Relaxed structures: Hf2Ta2SSe7

In Hf2Ta2SSe7, one Ta atom in 6 (next to 3 S and 3 Se) was replaced by Sc or Nb. All runs used one cell of 36 atoms, in which the atoms and the lattice relaxed.

Sc substituting for Ta (next to 3 S and 3 Se) in Hf2Ta2SSe7 (P3m1), 1 in 6, relaxed in r2SCAN+D3(BJ):
{"group": "P31m", "cell": {"a": 6.3, "c": 24.617}, "sites": [["Hf", "1a", 0, 0, 0.4979], ["Hf", "1a", 0, 0, 0.7528], ["Hf", "2b", "1/3", "2/3", 0.4979], ["Hf", "2b", "1/3", "2/3", 0.7529], ["S", "3c", 0, 0.3509, 0.0624], ["Sc", "1a", 0, 0, 0.0079], ["Se", "3c", 0, 0.3332, 0.818], ["Se", "3c", 0, 0.3333, 0.563], ["Se", "3c", 0, 0.3335, 0.3092], ["Se", "3c", 0, 0.6586, 0.942], ["Se", "3c", 0, 0.6666, 0.6877], ["Se", "3c", 0, 0.6667, 0.4326], ["Se", "3c", 0, 0.6671, 0.1821], ["Ta", "1a", 0, 0, 0.2458], ["Ta", "2b", "1/3", "2/3", 0.006], ["Ta", "2b", "1/3", "2/3", 0.2456]]}

Sc substituting for Ta (next to 3 S and 3 Se) in Hf2Ta2SSe7 (P3m1), 1 in 6, relaxed in rVV10:
{"group": "P31m", "cell": {"a": 6.378, "c": 24.667}, "sites": [["Hf", "1a", 0, 0, 0.2472], ["Hf", "1a", 0, 0, 0.502], ["Hf", "2b", "1/3", "2/3", 0.2471], ["Hf", "2b", "1/3", "2/3", 0.502], ["S", "3c", 0, 0.6502, 0.937], ["Sc", "1a", 0, 0, 0.9917], ["Se", "3c", 0, 0.3328, 0.8192], ["Se", "3c", 0, 0.3333, 0.5685], ["Se", "3c", 0, 0.3334, 0.3134], ["Se", "3c", 0, 0.3402, 0.059], ["Se", "3c", 0, 0.6665, 0.6896], ["Se", "3c", 0, 0.6667, 0.4358], ["Se", "3c", 0, 0.6668, 0.1807], ["Ta", "1a", 0, 0, 0.7542], ["Ta", "2b", "1/3", "2/3", 0.7545], ["Ta", "2b", "1/3", "2/3", 0.9939]]}

Nb substituting for Ta (next to 3 S and 3 Se) in Hf2Ta2SSe7 (P3m1), 1 in 6, relaxed in r2SCAN+D3(BJ):
{"group": "P31m", "cell": {"a": 6.251, "c": 24.682}, "sites": [["Hf", "1a", 0, 0, 0.2472], ["Hf", "1a", 0, 0, 0.5021], ["Hf", "2b", "1/3", "2/3", 0.2471], ["Hf", "2b", "1/3", "2/3", 0.5021], ["Nb", "1a", 0, 0, 0.9938], ["S", "3c", 0, 0.6609, 0.937], ["Se", "3c", 0, 0.3333, 0.8184], ["Se", "3c", 0, 0.3333, 0.5677], ["Se", "3c", 0, 0.3334, 0.3126], ["Se", "3c", 0, 0.3362, 0.0582], ["Se", "3c", 0, 0.6666, 0.6906], ["Se", "3c", 0, "2/3", 0.4367], ["Se", "3c", 0, 0.6667, 0.1816], ["Ta", "1a", 0, 0, 0.7545], ["Ta", "2b", "1/3", "2/3", 0.7545], ["Ta", "2b", "1/3", "2/3", 0.9933]]}

Nb substituting for Ta (next to 3 S and 3 Se) in Hf2Ta2SSe7 (P3m1), 1 in 6, relaxed in rVV10:
{"group": "P31m", "cell": {"a": 6.33, "c": 24.753}, "sites": [["Hf", "1a", 0, 0, 0.498], ["Hf", "1a", 0, 0, 0.7529], ["Hf", "2b", "1/3", "2/3", 0.498], ["Hf", "2b", "1/3", "2/3", 0.7529], ["Nb", "1a", 0, 0, 0.0062], ["S", "3c", 0, 0.3388, 0.0637], ["Se", "3c", 0, 0.3333, 0.8196], ["Se", "3c", 0, 0.3333, 0.5645], ["Se", "3c", 0, 0.3334, 0.3106], ["Se", "3c", 0, 0.664, 0.9406], ["Se", "3c", 0, 0.6666, 0.6864], ["Se", "3c", 0, 0.6667, 0.4313], ["Se", "3c", 0, 0.6667, 0.1804], ["Ta", "1a", 0, 0, 0.2456], ["Ta", "2b", "1/3", "2/3", 0.0068], ["Ta", "2b", "1/3", "2/3", 0.2455]]}
